Trigonal Nb2Cr3Mo from first principles

Nb2Cr3Mo was built from NbCr2 (Fd-3m) by replacing 25% of the Cr by Mo in an ordered pattern.

Our DFT code relaxed the cell in r2SCAN, with our DFT code's soft PAW datasets, plane waves to 500 eV, Gaussian smearing of 0.1 eV. That geometry also served for RPA@r2SCAN (VASP). A copy was also relaxed with the hybrid HSE06 (our DFT code) and PBEsol (our DFT code).

Computing times, on virtual CPUs of a shared AMD EPYC server
Method | k-points | One run
r2SCAN (our DFT code) | 10×10×10 | 42 s on 1 CPU
r2SCAN (VASP) | 10×10×10 | not given
PBEsol (our DFT code) | 10×10×10 | 27 s on 1 CPU
rSCAN (VASP) | 10×10×10 | not given
OFR2 (VASP) | 10×10×10 | not given
HSE06 (our DFT code) | 8×8×8 | 34 s on 6 CPUs
HSE12s (our DFT code) | 8×8×8 | 36 s on 6 CPUs
RPA@r2SCAN (VASP) | n/a | not given
One run is the wall time to compute the 6-atom cell from scratch, at fixed geometry with those k-points, plus any analysis of its bands, orbitals and charges, which differs between methods. The RPA's time for a cell covers about twenty starts of its program, on the primitive cell and several k-meshes, which count as one run.

The properties listed below are for a state with no moment on Cr. The RPA's numerical error is about 5 meV per atom in a crystal with a clear gap and 15 in one without, or at times three times that, so it doesn't resolve smaller differences. Its formation energies count from magnetic elements whose own energies can be 0.1 to 0.2 eV per atom off. HSE06 tends to make a metal's bands too wide and its moments too large, so a GGA is often nearer to measurement. The density of states is a broadened average over interpolated bands, and can be 20% or more from the value at the Fermi level itself. The k-mesh alone can make changes of about 3% in the density of states, so its trend here is hardly resolved.

Trigonal, R-3m (No. 166, hexagonal axes), with a = 4.960 Å, c = 12.356 Å
Mo 3b (0, 0, 1/2)
Cr 9e (0, 1/2, 0)
Nb 6c (0, 0, 0.1228)

At 0 K, PBEsol finds no imaginary vibration at the zone centre. In r2SCAN it is unstable against its elements. In RPA@r2SCAN (VASP), at the r2SCAN geometry, this crystal's energy of mixing from NbCr2 and NbMo2 in the Fd-3m structure is 11.0 meV/atom.

Method | Formation energy (eV/atom) | Volume per atom (Å³) | Density of states within 0.4 eV of E_F (states/eV per atom)
r2SCAN | 0.160 | 14.62 | 1.05
HSE06 | 0.569 | 14.40 | 0.68
PBEsol | 0.025 | 14.34 | 1.15
RPA@r2SCAN | −0.012 | n/a | n/a

It has no band gap in r2SCAN, and the states at the Fermi level are mainly Cr d and Nb d. It has none in HSE06 or HSE12s either.